Relaxed structures: GeSiCSn

One point defect at a time was put into GeSiCSn: Si vacancy; Ge interstitial. The perfect cell has 28 atoms. Its lattice was held, and the atoms relaxed.

A neutral Si vacancy in GeSiCSn (R3m), 28-atom cell, relaxed in PBE (GPAW):
{"group": "R3", "cell": {"a": 9.976, "c": 18.575}, "sites": [["C", "3a", 0, 0, 0.4729], ["C", "9b", 0.0505, 0.8103, 0.1393], ["C", "9b", 0.1434, 0.4268, 0.4731], ["Ge", "3a", 0, 0, 0.9874], ["Ge", "9b", 0.0593, 0.8136, 0.6543], ["Ge", "9b", 0.1799, 0.4778, 0.9918], ["Si", "9b", 0.0598, 0.8103, 0.0381], ["Si", "9b", 0.1448, 0.4185, 0.3716], ["Sn", "3a", 0, 0, 0.8435], ["Sn", "9b", 0.0453, 0.8139, 0.5104], ["Sn", "9b", 0.1447, 0.4291, 0.8464]]}
